Relaxed structures from a DFT study of SiGe (F-43m) with Sb on 3.12% of the Si sites (7.3×10²⁰ cm⁻³); ordered alloy, periodic array of neutral dopants, at the undoped r2SCAN lattice

They can include metastable forms, forms that only their symmetry keeps from distorting, and reference structures, such as a clean host or a free molecule. Many lattices were held, and may come from another functional.

A doped cell (32 Ge, 1 Sb and 31 Si atoms), relaxed in r2SCAN on the undoped crystal's lattice:
64
Lattice="11.0936 0 0 0 11.0936 0 0 0 11.0936" pbc="T T T"
Ge 2.775 8.322 -0.001
Si 1.39 1.387 1.384
Si 6.949 1.355 1.352
Si 9.743 4.149 1.351
Si 4.132 4.179 1.351
Si 1.389 6.939 1.384
Si 6.921 6.968 1.352
Si 4.16 9.709 1.381
Si 9.714 9.712 1.381
Ge 5.427 2.653 2.65
Ge 8.444 5.67 2.65
Ge 0.009 2.776 2.772
Ge 2.769 5.548 2.772
Ge 0.013 8.336 2.767
Ge 5.548 8.33 2.771
Ge 2.764 11.083 2.766
Ge 8.323 11.089 2.772
Si 9.743 1.355 4.145
Si 4.13 6.968 4.144
Si 4.131 1.355 4.174
Si 1.391 4.16 4.158
Sb 6.938 4.16 4.157
Si 9.743 6.967 4.174
Si 1.39 9.708 4.157
Si 6.938 9.706 4.156
Ge 2.769 2.775 5.546
Ge 0.016 5.549 5.544
Ge 8.324 8.33 5.545
Ge 5.553 11.084 5.543
Ge 2.763 8.336 5.551
Ge 0.019 11.081 5.551
Ge 8.445 2.653 5.668
Ge 5.43 5.669 5.664
Si 1.389 1.387 6.936
Si 1.389 6.94 6.936
Si 4.161 9.71 6.934
Si 9.713 9.709 6.934
Si 6.921 1.355 6.964
Si 4.131 4.148 6.964
Si 9.743 4.179 6.963
Si 6.95 6.968 6.964
Ge 2.775 0.001 8.319
Ge 0.014 2.771 8.333
Ge 5.548 2.775 8.326
Ge 8.322 5.548 8.326
Ge 2.764 5.555 8.331
Ge 0.002 8.323 8.32
Ge 5.544 8.336 8.332
Ge 8.329 11.084 8.332
Si 4.159 1.386 9.705
Si 9.713 1.386 9.707
Si 1.39 4.162 9.705
Si 6.937 4.16 9.703
Si 4.16 6.939 9.706
Si 9.711 6.938 9.705
Si 1.39 9.708 9.705
Si 6.938 9.708 9.704
Ge 0.008 0.003 11.09
Ge 2.763 2.771 11.08
Ge 8.322 2.776 11.085
Ge 5.551 5.549 11.079
Ge 0.018 5.556 11.078
Ge 8.329 8.336 11.081
Ge 5.544 11.081 11.076
